Crystal record: CdGeSeTe (P3m1)

This crystal was built from CdSnSeTe (P3m1; itself made from InSe by substitution) by replacing Sn by Ge.

How was it computed?
Our DFT code relaxed the cell in r2SCAN+D3(BJ), with our DFT code's soft PAW datasets, plane waves to 500 eV, Gaussian smearing of 0.1 eV. A copy was also relaxed with rVV10 (our DFT code).

Computing times, on virtual CPUs of a shared Intel Xeon server
Method | k-points | One run
r2SCAN+D3(BJ) (our DFT code) | 11×11×3 | 3.8 min on 1 CPU
r2SCAN+D3(BJ) (GPAW) | 11×11×3 | not given
rVV10 (our DFT code) | 11×11×3 | 2.3 min on 1 CPU
mTASK (VASP) | 11×11×3 | not given
HISS (our DFT code) | 6×6×2 | 1.8 min on 4 CPUs
HSE06+D3(BJ) (VASP) | 6×6×2 | not given
One run is the wall time to compute the 8-atom cell from scratch, at fixed geometry with those k-points, plus any analysis of its bands, orbitals and charges, which differs between methods.

A machine-learned potential finds that this structure, once disturbed, distorts and gains at least 36 meV per atom. The density of states is a broadened average over interpolated bands, and can be 20% or more from the value at the Fermi level itself.

Where are the atoms?
The crystal is trigonal (P3m1). Its primitive cell in POSCAR format:
CdGeSeTe
1.0
4.1243 0 0
-2.0622 3.5718 0
0 0 16.0687
Se Cd Ge Te
2 2 2 2
Direct
0 0 0.9089
0.6667 0.3333 0.3482
0.3333 0.6667 0.5816
0.6667 0.3333 0.8446
0.3333 0.6667 0.4167
0.6667 0.3333 0.0713
0 0 0.1632
0.6667 0.3333 0.6655

What does the calculation predict?
Formation energy (eV/atom): r2SCAN+D3(BJ) gives −0.173, rVV10 gives −0.156
Volume per atom (Å³): r2SCAN+D3(BJ) gives 29.59, rVV10 gives 31.06
Density of states at E_F (states/eV per atom): r2SCAN+D3(BJ) gives 0.32, rVV10 gives 0.35

It has no band gap in r2SCAN+D3(BJ).